Ba2Nb3O8 (C2/m)

Ba2Nb3O8 was derived from Ba2Ir3O8 (C2/m) by replacing Ir by Nb.

The geometry is from r2SCAN (VASP, 520 eV cutoff) under symmetry constraints. Values from PBEsol (VASP) and the machine-learned potential PET-OMat-S follow a separate relaxation.

Computing times, on virtual CPUs of a shared AMD EPYC server
Method | k-points | One run
r2SCAN (VASP) | 6×6×6 | not given
PBEsol (VASP) | 6×6×6 | not given
PET-OMat-S | n/a | under 1 s on 1 CPU
PBEsol+DMFT (w2dynamics) | 6×6×6 | 19 min on 8 CPUs
One run is the wall time to compute the 13-atom cell from scratch, at fixed geometry with those k-points, plus any analysis of its bands, orbitals and charges, which differs between methods. DMFT's k-points and times are for primitive cells, which can have fewer atoms, and one run covers its bands and all the iterations of its loop.

A machine-learned potential finds that this structure, once disturbed, distorts and gains at least 23 meV per atom. The density of states is a broadened average over interpolated bands, and can be 20% or more from the value at the Fermi level itself.

Method | Formation energy (eV/atom) | Volume per atom (Å³) | Density of states within 0.4 eV of E_F (states/eV per atom)
r2SCAN | −2.925 | 15.59 | 0.34
PBEsol | −2.770 | 15.22 | 0.38
PET-OMat-S | n/a | 16.17 | n/a

It has no band gap in r2SCAN, and the states at the Fermi level are mainly Nb d. Dynamical mean-field theory (PBEsol+DMFT in w2dynamics; U = 3.1 eV and J = 0.48 eV on Nb d; a static U of 8 eV on O p) describes the paramagnet at 600 K. Such results depend on U and J, and some true Mott insulators stay metals. The paramagnet is a Fermi liquid. It has a mass enhancement of 1.4 and no large unscreened d moment.

At 0 K, PET-OMat-S finds it unstable, with imaginary vibration at the zone centre (down to 83i cm⁻¹).

The crystal is monoclinic (C2/m). Its primitive cell in extended XYZ format, in Å:
13
Lattice="7.0486 0.2188 0.1748 3.9774 5.8232 0.1748 -1.6634 -0.9115 4.9912" pbc="T T T"
O 0.415 0.228 2.002
O 8.947 4.903 3.339
O 3.578 1.961 2.719
O 5.785 3.17 2.621
O 6.019 1.168 4.612
O 3.344 3.962 0.728
O 5.139 0.686 0.728
O 4.223 4.444 4.612
Ba 1.747 0.957 4.205
Ba 7.616 4.173 1.136
Nb 0 0 0
Nb 5.451 1.161 2.67
Nb 3.912 3.97 2.67